Relaxed structures: EuZn2Sb2

In strained EuZn2Sb2, one Zn atom in 12 was replaced by Cu, Ga or In. All runs used one cell of 30 atoms, in which the atoms and the lattice normal to the strained plane relaxed.

EuZn2Sb2 (P-3m1), under -2% of biaxial strain in the (0001) plane (on the ordered crystal's own axes), spin-polarized, relaxed in PBEsol:
{"group": "P-3m1", "cell": {"a": 4.388, "c": 7.393}, "sites": [["Eu", "1a", 0, 0, 0], ["Sb", "2d", "1/3", "2/3", 0.7379], ["Zn", "2d", "1/3", "2/3", 0.3647]]}

EuZn2Sb2 (P-3m1), under -2% of biaxial strain in the (0001) plane (on the ordered crystal's own axes), spin-polarized, relaxed in r2SCAN:
{"group": "P-3m1", "cell": {"a": 4.388, "c": 7.653}, "sites": [["Eu", "1a", 0, 0, 0], ["Sb", "2d", "1/3", "2/3", 0.7337], ["Zn", "2d", "1/3", "2/3", 0.3692]]}

Cu substituting for Zn in EuZn2Sb2 (P-3m1), under -2% of biaxial strain in the (0001) plane (on the ordered crystal's own axes), 1 in 12, spin-polarized, relaxed in PBEsol:
{"group": "P31m", "cell": {"a": 7.601, "c": 14.748}, "sites": [["Cu", "1a", 0, 0, 0.1889], ["Eu", "3c", 0, 0.6642, 0.0035], ["Eu", "3c", 0, 0.6643, 0.4984], ["Sb", "1a", 0, 0, 0.3733], ["Sb", "1a", 0, 0, 0.8719], ["Sb", "2b", "1/3", "2/3", 0.3657], ["Sb", "2b", "1/3", "2/3", 0.8702], ["Sb", "3c", 0, 0.3244, 0.1316], ["Sb", "3c", 0, 0.3323, 0.6307], ["Zn", "1a", 0, 0, 0.6852], ["Zn", "2b", "1/3", "2/3", 0.1756], ["Zn", "2b", "1/3", "2/3", 0.6831], ["Zn", "3c", 0, 0.3269, 0.315], ["Zn", "3c", 0, 0.3326, 0.818]]}

Ga substituting for Zn in EuZn2Sb2 (P-3m1), under -2% of biaxial strain in the (0001) plane (on the ordered crystal's own axes), 1 in 12, spin-polarized, relaxed in PBEsol:
{"group": "P31m", "cell": {"a": 7.601, "c": 14.77}, "sites": [["Eu", "3c", 0, 0.6694, 0.9981], ["Eu", "3c", 0, 0.6702, 0.5], ["Ga", "1a", 0, 0, 0.1781], ["Sb", "1a", 0, 0, 0.3631], ["Sb", "1a", 0, 0, 0.8668], ["Sb", "2b", "1/3", "2/3", 0.3722], ["Sb", "2b", "1/3", "2/3", 0.8684], ["Sb", "3c", 0, 0.3347, 0.6308], ["Sb", "3c", 0, 0.3417, 0.1314], ["Zn", "1a", 0, 0, 0.679], ["Zn", "2b", "1/3", "2/3", 0.1878], ["Zn", "2b", "1/3", "2/3", 0.6817], ["Zn", "3c", 0, 0.3341, 0.8174], ["Zn", "3c", 0, 0.3397, 0.3199]]}

In substituting for Zn in EuZn2Sb2 (P-3m1), under -2% of biaxial strain in the (0001) plane (on the ordered crystal's own axes), 1 in 12, spin-polarized, relaxed in PBEsol:
{"group": "P31m", "cell": {"a": 7.601, "c": 14.875}, "sites": [["Eu", "3c", 0, 0.669, 0.5021], ["Eu", "3c", 0, 0.6766, 0.9955], ["In", "1a", 0, 0, 0.1749], ["Sb", "1a", 0, 0, 0.3677], ["Sb", "1a", 0, 0, 0.862], ["Sb", "2b", "1/3", "2/3", 0.3738], ["Sb", "2b", "1/3", "2/3", 0.8689], ["Sb", "3c", 0, 0.3357, 0.6315], ["Sb", "3c", 0, 0.3579, 0.1291], ["Zn", "1a", 0, 0, 0.6762], ["Zn", "2b", "1/3", "2/3", 0.1922], ["Zn", "2b", "1/3", "2/3", 0.6832], ["Zn", "3c", 0, 0.3364, 0.817], ["Zn", "3c", 0, 0.3394, 0.3191]]}

In substituting for Zn in EuZn2Sb2 (P-3m1), under -2% of biaxial strain in the (0001) plane (on the ordered crystal's own axes), 1 in 12, spin-polarized, relaxed in r2SCAN:
{"group": "P31m", "cell": {"a": 7.601, "c": 15.398}, "sites": [["Eu", "3c", 0, 0.6678, 0.5024], ["Eu", "3c", 0, 0.6738, 0.995], ["In", "1a", 0, 0, 0.1795], ["Sb", "1a", 0, 0, 0.3666], ["Sb", "1a", 0, 0, 0.8619], ["Sb", "2b", "1/3", "2/3", 0.3705], ["Sb", "2b", "1/3", "2/3", 0.8657], ["Sb", "3c", 0, 0.3345, 0.6335], ["Sb", "3c", 0, 0.3553, 0.1313], ["Zn", "1a", 0, 0, 0.6805], ["Zn", "2b", "1/3", "2/3", 0.1929], ["Zn", "2b", "1/3", "2/3", 0.6844], ["Zn", "3c", 0, 0.3352, 0.8145], ["Zn", "3c", 0, 0.3391, 0.3182]]}
